Relaxed structures: HfTi2GeO8

In HfTi2GeO8, every Ti atom was replaced by Si, Zr or Sn. Each began in the structure of HfTi2GeO8, and the atoms and the lattice relaxed within its symmetry.

HfTi2GeO8 (Pm), relaxed in PBEsol:
{"group": "Pm", "cell": {"a": 6.067, "b": 3.8, "c": 8.954, "beta": 90.02}, "sites": [["Ge", "1b", 0.5017, 0.5, 0.8489], ["Hf", "1a", 0.4983, 0, 0.1344], ["O", "1a", 0.24, 0, 0.2597], ["O", "1a", 0.5008, 0, 0.8967], ["O", "1a", 0.7546, 0, 0.2618], ["O", "1a", 0, 0, 0.5935], ["O", "1b", 0.2533, 0.5, 0.7487], ["O", "1b", 0.4987, 0.5, 0.0577], ["O", "1b", 0.7537, 0.5, 0.7532], ["O", "1b", 0.9991, 0.5, 0.4252], ["Ti", "1a", 0.9984, 0, 0.3765], ["Ti", "1b", 0.0014, 0.5, 0.6439]]}

HfTi2GeO8 (Pm), relaxed in r2SCAN+rVV10:
{"group": "Pm", "cell": {"a": 6.069, "b": 3.803, "c": 8.909, "beta": 90.02}, "sites": [["Ge", "1b", 0.5023, 0.5, 0.8489], ["Hf", "1a", 0.4978, 0, 0.1332], ["O", "1a", 0.2387, 0, 0.2583], ["O", "1a", 0.501, 0, 0.8944], ["O", "1a", 0.7533, 0, 0.262], ["O", "1a", 0, 0, 0.5946], ["O", "1b", 0.255, 0.5, 0.7495], ["O", "1b", 0.4988, 0.5, 0.0569], ["O", "1b", 0.7542, 0.5, 0.7553], ["O", "1b", 0.9992, 0.5, 0.4255], ["Ti", "1a", 0.9979, 0, 0.3763], ["Ti", "1b", 0.0019, 0.5, 0.6452]]}

HfSi2GeO8 (Pm), relaxed in PBEsol:
{"group": "Pm", "cell": {"a": 5.453, "b": 3.645, "c": 8.402, "beta": 91.38}, "sites": [["Ge", "1b", 0.5361, 0.5, 0.1655], ["Hf", "1a", 0.4646, 0, 0.8523], ["O", "1a", 0.0225, 0, 0.4135], ["O", "1a", 0.1385, 0, 0.7619], ["O", "1a", 0.4818, 0, 0.1098], ["O", "1a", 0.6672, 0, 0.6674], ["O", "1b", 0.3339, 0.5, 0.326], ["O", "1b", 0.5431, 0.5, 0.9369], ["O", "1b", 0.8478, 0.5, 0.2212], ["O", "1b", 0.971, 0.5, 0.5668], ["Si", "1a", 0.9484, 0, 0.6086], ["Si", "1b", 0.0451, 0.5, 0.3703]]}

HfSi2GeO8 (Pm), relaxed in r2SCAN+rVV10:
{"group": "Pm", "cell": {"a": 5.116, "b": 3.629, "c": 8.209, "beta": 90.59}, "sites": [["Ge", "1b", 0.5675, 0.5, 0.1632], ["Hf", "1a", 0.4353, 0, 0.8529], ["O", "1a", 0.0388, 0, 0.4162], ["O", "1a", 0.0749, 0, 0.7811], ["O", "1a", 0.4972, 0, 0.1134], ["O", "1a", 0.6069, 0, 0.6438], ["O", "1b", 0.3868, 0.5, 0.3439], ["O", "1b", 0.5428, 0.5, 0.9308], ["O", "1b", 0.9023, 0.5, 0.2062], ["O", "1b", 0.956, 0.5, 0.5674], ["Si", "1a", 0.9164, 0, 0.6067], ["Si", "1b", 0.075, 0.5, 0.3745]]}

HfZr2GeO8 (Pm), relaxed in PBEsol:
{"group": "Pm", "cell": {"a": 6.322, "b": 3.928, "c": 9.362, "beta": 90.13}, "sites": [["Ge", "1b", 0.5014, 0.5, 0.8592], ["Hf", "1a", 0.4986, 0, 0.1237], ["O", "1a", 0.2482, 0, 0.2416], ["O", "1a", 0.5006, 0, 0.9011], ["O", "1a", 0.7462, 0, 0.2453], ["O", "1a", 0.997, 0, 0.5925], ["O", "1b", 0.0035, 0.5, 0.4272], ["O", "1b", 0.2625, 0.5, 0.7647], ["O", "1b", 0.4999, 0.5, 0.0571], ["O", "1b", 0.7419, 0.5, 0.7676], ["Zr", "1a", 0.9994, 0, 0.3637], ["Zr", "1b", 0.0007, 0.5, 0.6562]]}

HfSn2GeO8 (Pm), relaxed in r2SCAN+rVV10:
{"group": "Pm", "cell": {"a": 3.903, "b": 3.904, "c": 10.134, "beta": 90.03}, "sites": [["Ge", "1b", 0.5, 0.5, 0.1289], ["Hf", "1a", 0.5001, 0, 0.8877], ["O", "1a", 0.0002, 0, 0.8295], ["O", "1a", 0.0005, 0, 0.4143], ["O", "1a", 0.4999, 0, 0.6741], ["O", "1a", 0.5, 0, 0.096], ["O", "1b", 0.4994, 0.5, 0.9457], ["O", "1b", 0.5002, 0.5, 0.3118], ["O", "1b", 0.9994, 0.5, 0.5703], ["O", "1b", 0, 0.5, 0.1582], ["Sn", "1a", 0.0001, 0, 0.621], ["Sn", "1b", 0.0002, 0.5, 0.3625]]}

HfSn2GeO8 (Pm), held on the lattice of HfTi2GeO8, relaxed in PBEsol:
{"group": "Pm", "cell": {"a": 6.067, "b": 3.8, "c": 8.954, "beta": 90.02}, "sites": [["Ge", "1b", 0.5436, 0.5, 0.8511], ["Hf", "1a", 0.4556, 0, 0.128], ["O", "1a", 0.1551, 0, 0.1933], ["O", "1a", 0.5074, 0, 0.8941], ["O", "1a", 0.658, 0, 0.2958], ["O", "1a", 0.9646, 0, 0.6001], ["O", "1b", 0.0344, 0.5, 0.4265], ["O", "1b", 0.3564, 0.5, 0.6989], ["O", "1b", 0.4934, 0.5, 0.0563], ["O", "1b", 0.832, 0.5, 0.8286], ["Sn", "1a", 0.9596, 0, 0.3652], ["Sn", "1b", 0.0399, 0.5, 0.6621]]}

HfSn2GeO8 (Pm), held on the lattice of HfTi2GeO8, relaxed in r2SCAN+rVV10:
{"group": "Pm", "cell": {"a": 6.069, "b": 3.803, "c": 8.909, "beta": 90.02}, "sites": [["Ge", "1b", 0.5459, 0.5, 0.8515], ["Hf", "1a", 0.4536, 0, 0.1278], ["O", "1a", 0.1524, 0, 0.1931], ["O", "1a", 0.5116, 0, 0.893], ["O", "1a", 0.6549, 0, 0.2975], ["O", "1a", 0.976, 0, 0.6008], ["O", "1b", 0.0246, 0.5, 0.4257], ["O", "1b", 0.3574, 0.5, 0.7009], ["O", "1b", 0.4922, 0.5, 0.056], ["O", "1b", 0.8318, 0.5, 0.8265], ["Sn", "1a", 0.9569, 0, 0.3653], ["Sn", "1b", 0.0426, 0.5, 0.6619]]}
